Relaxed structures: CS14

In CS14, every S atom was replaced by O or Te. Each began in the structure of CS14, and the atoms and the lattice relaxed within its symmetry.

CS14 (R-3m), relaxed in r2SCAN+rVV10+SOC (our DFT code):
{"group": "R-3m", "cell": {"a": 10.689, "c": 11.535}, "sites": [["C", "3b", 0, 0, 0.5], ["S", "6c", 0, 0, 0.3653], ["S", "18f", 0, 0.3091, 0], ["S", "18h", 0.0736, 0.5368, 0.7658]]}

CO14 (R-3m), unstable to distortion according to a learned potential, relaxed in HSE06+D3 (VASP) (doubtful: two programs disagree under rVV10):
{"group": "R-3m", "cell": {"a": 8.631, "c": 9.514}, "sites": [["C", "3b", 0, 0, 0.5], ["O", "6c", 0, 0, 0.3778], ["O", "18f", 0, 0.265, 0], ["O", "18h", 0.1059, 0.553, 0.7469]]}

CO14 (R-3m), unstable to distortion according to a learned potential, relaxed in rVV10 (VASP) (doubtful: two programs disagree under rVV10):
{"group": "R-3m", "cell": {"a": 8.42, "c": 9.149}, "sites": [["C", "3b", 0, 0, 0.5], ["O", "6c", 0, 0, 0.3712], ["O", "18f", 0, 0.2828, 0], ["O", "18h", 0.0905, 0.5453, 0.7534]]}

CO14 (R-3m), unstable to distortion according to a learned potential, relaxed in r2SCAN+D3(BJ) (VASP) (doubtful: two programs disagree under rVV10):
{"group": "R-3m", "cell": {"a": 8.345, "c": 9.248}, "sites": [["C", "3b", 0, 0, 0.5], ["O", "6c", 0, 0, 0.3737], ["O", "18f", 0, 0.2785, 0], ["O", "18h", 0.0948, 0.5474, 0.7509]]}

CO14 (R-3m), unstable to distortion according to a learned potential, relaxed in r2SCAN+rVV10+SOC (our DFT code):
{"group": "R-3m", "cell": {"a": 8.276, "c": 9.21}, "sites": [["C", "3b", 0, 0, 0.5], ["O", "6c", 0, 0, 0.3739], ["O", "18f", 0, 0.2785, 0], ["O", "18h", 0.0951, 0.5475, 0.7507]]}

CTe14 (R-3m), relaxed in HSE06+D3 (VASP):
{"group": "R-3m", "cell": {"a": 12.668, "c": 13.399}, "sites": [["C", "3b", 0, 0, 0.5], ["Te", "6c", 0, 0, 0.3586], ["Te", "18f", 0, 0.3318, 0], ["Te", "18h", 0.0664, 0.5332, 0.7856]]}

CTe14 (R-3m), relaxed in rVV10 (VASP):
{"group": "R-3m", "cell": {"a": 12.512, "c": 13.416}, "sites": [["C", "3b", 0, 0, 0.5], ["Te", "6c", 0, 0, 0.3561], ["Te", "18f", 0, 0.3362, 0], ["Te", "18h", 0.0697, 0.5349, 0.7957]]}

CTe14 (R-3m), relaxed in r2SCAN+D3(BJ) (VASP):
{"group": "R-3m", "cell": {"a": 12.466, "c": 13.422}, "sites": [["C", "3b", 0, 0, 0.5], ["Te", "6c", 0, 0, 0.3583], ["Te", "18f", 0, 0.3355, 0], ["Te", "18h", 0.0665, 0.5333, 0.7888]]}

CTe14 (R-3m), relaxed in r2SCAN+rVV10+SOC (our DFT code):
{"group": "R-3m", "cell": {"a": 12.429, "c": 13.472}, "sites": [["C", "3b", 0, 0, 0.5], ["Te", "6c", 0, 0, 0.3586], ["Te", "18f", 0, 0.3364, 0], ["Te", "18h", 0.0666, 0.5333, 0.7889]]}
